Monoclinic NiCu4Ag2In2 from first principles

This crystal was built from AuAg6In2 (C2/m) by replacing 66.7% of the Ag by Cu in an ordered pattern, then replacing Au by Ni.

Method
r2SCAN: meta-GGA DFT, gave the structure
HSE06: hybrid DFT, relaxed for itself
PBEsol: plane-wave DFT, relaxed for itself

Computing times, on virtual CPUs of a shared AMD EPYC server
Method | k-points | One run
r2SCAN | 9×9×4 | 2.1 min on 1 CPU
PBEsol | 9×9×4 | 77 s on 1 CPU
r2SCAN (second run) | 9×9×4 | 94 s on 1 CPU
HSE06 | 9×9×4 | 79 s on 8 CPUs
One run is the wall time to compute the 9-atom cell from scratch, at fixed geometry with those k-points, plus any analysis of its bands, orbitals and charges, which differs between methods.

The properties listed below are for a state with no moment on Ni. HSE06 tends to make a metal's bands too wide and its moments too large, so a GGA is often nearer to measurement. The density of states is a broadened average over interpolated bands, and can be 20% or more from the value at the Fermi level itself.

Structure
The crystal is monoclinic (C2/m). Its primitive cell in POSCAR format:
NiCu4Ag2In2
1.0
4.7766 -1.6163 0.0399
4.7766 1.6163 0.0399
-3.0426 0 8.5444
Ag Cu In Ni
2 4 2 1
Direct
0.0129 0.0129 0.6637
0.9871 0.9871 0.3363
0.3389 0.3389 0.091
0.6611 0.6611 0.909
0.3236 0.3236 0.4536
0.6764 0.6764 0.5464
0.3313 0.3313 0.788
0.6687 0.6687 0.212
0 0 0

Stability
At 0 K, the machine-learned potential PET-OMat-S finds it unstable, with imaginary vibration in a supercell of 36 atoms (down to 27i cm⁻¹). In r2SCAN it is unstable against its elements.

Properties
Property | Method and value
Formation energy (eV/atom) | r2SCAN gives 0.040, HSE06 gives −0.016, PBEsol gives 0.026
Volume per atom (Å³) | r2SCAN gives 14.70, HSE06 gives 15.09, PBEsol gives 14.43
Bulk modulus (GPa) | PBEsol gives 130
Density of states at E_F (states/eV per atom) | r2SCAN gives 0.35, HSE06 gives 0.27, PBEsol gives 0.36
Highest phonon at Γ (cm⁻¹) | PBEsol gives 210

It has no band gap in r2SCAN. It has none in HSE06 either.